Crystal record: Hf8AlPb3 (P422)

This crystal was modelled from Hf2Si (I4/mcm) by replacing Si by Pb, then replacing 25% of the Pb by Al in an ordered pattern.

Method
We optimised the atoms and lattice with plane-wave r2SCAN, keeping the symmetry. For comparison we relaxed it with the hybrid HSE06, PBEsol and the machine-learned potential PET-OMat-S.

Computing times, on virtual CPUs of a shared AMD EPYC server
Method | k-points | One run
r2SCAN | 6×5×5 | 2.1 min on 1 CPU
PBEsol | 6×5×5 | 83 s on 1 CPU
HSE06 | 6×5×5 | 67 s on 12 CPUs
PET-OMat-S | n/a | under 1 s on 1 CPU
One run is the wall time to compute the 12-atom cell from scratch, at fixed geometry with those k-points, plus any analysis of its bands, orbitals and charges, which differs between methods.

HSE06 tends to make a metal's bands too wide and its moments too large, so a GGA is often nearer to measurement. The density of states is a broadened average over interpolated bands, and can be 20% or more from the value at the Fermi level itself.

Structure
The crystal is tetragonal, P422 (No. 89), with a = 6.908 Å, c = 5.647 Å. Its sites are Al 1b (0, 0, 1/2); Pb 1c (1/2, 1/2, 0), 1a (0, 0, 0), 1d (1/2, 1/2, 1/2); Hf 8p (0.344, 0.143, 0.275).

Stability
At 0 K, r2SCAN finds no imaginary vibration at the zone centre.

Properties
Formation energy (eV/atom): r2SCAN gives −0.143, HSE06 gives −0.169, PBEsol gives −0.100, PET-OMat-S gives −0.054
Volume per atom (Å³): r2SCAN gives 22.45, HSE06 gives 22.58, PBEsol gives 21.97, PET-OMat-S gives 22.79
Bulk modulus (GPa): PBEsol gives 106, PET-OMat-S gives 96
Density of states within 0.4 eV of E_F (states/eV per atom): r2SCAN gives 0.53, HSE06 gives 0.39, PBEsol gives 0.59
Shear modulus (GPa): PBEsol gives 66, PET-OMat-S gives 64
Debye temperature from elasticity (K): PBEsol gives 264, PET-OMat-S gives 262

It has no band gap in r2SCAN, and the states at the Fermi level are mainly Hf d. It has none in HSE06 either.